Computed properties of Cd4Hg6Se4Te5S (Pm)

This crystal was modelled from Cd2Hg3Se2Te3 (R3m; itself made from HgTe by substitution) by replacing 16.7% of the Te by S in an ordered pattern.

Structure relaxed by PBEsol in the program VASP. Relaxed separately: the machine-learned potential PET-OMat-S and r2SCAN (VASP).

Computing times, on virtual CPUs of a shared Intel Xeon server
Method | k-points | One run
PBEsol (VASP) | 5×3×1 | 9.7 min on 1 CPU
r2SCAN (VASP) | 5×3×1 | 2.4 min on 6 CPUs
HSE06 (VASP) | 3×2×1 | 4.7 min on 16 CPUs
sX-LDA (VASP) | 3×2×1 | 9.3 min on 16 CPUs
PET-OMat-S | n/a | under 1 s on 1 CPU
One run is the wall time to compute the 20-atom cell from scratch, at fixed geometry with those k-points, plus any analysis of its bands, orbitals and charges, which differs between methods.

The formation energy's elemental references include the S8 molecule.

The crystal is monoclinic (Pm). Its primitive cell in extended XYZ format, in Å:
20
Lattice="4.4545 0 0 0 -7.6998 -0.0083 0 2.547 -18.1351" pbc="T T T"
Se 0 0.029 -2.882
Se 2.227 -3.883 -2.786
Se 0 -0.014 -13.717
Se 2.227 -3.872 -13.519
Cd 2.227 -6.411 -3.707
Cd 0 -2.576 -3.509
Cd 0 -5.32 -7.072
Cd 2.227 -1.101 -7.123
S 2.227 -6.4 -6.273
Te 0 -2.591 -6.304
Te 0 -5.223 -9.884
Te 2.227 -1.236 -9.944
Te 2.227 1.289 -17.289
Te 0 -2.603 -17.207
Hg 0 0.028 -0.23
Hg 2.227 -3.863 -0.125
Hg 0 -0.031 -11.106
Hg 2.227 -3.857 -10.835
Hg 2.227 1.32 -14.464
Hg 0 -2.637 -14.387

Property | Method and value
Formation energy (eV/atom) | PBEsol gives −0.279, PET-OMat-S gives −0.312, r2SCAN gives −0.379
Volume per atom (Å³) | PBEsol gives 31.11, PET-OMat-S gives 33.07, r2SCAN gives 31.92
Bulk modulus (GPa) | PET-OMat-S gives 37

It has no band gap in PBEsol.

At 0 K, PET-OMat-S finds no imaginary vibration in a supercell of 80 atoms. Its PBEsol energy of mixing from Cd2Hg3Se2Te3 and Cd2Hg3Se2S3 in the R3m structure is −5 meV/atom.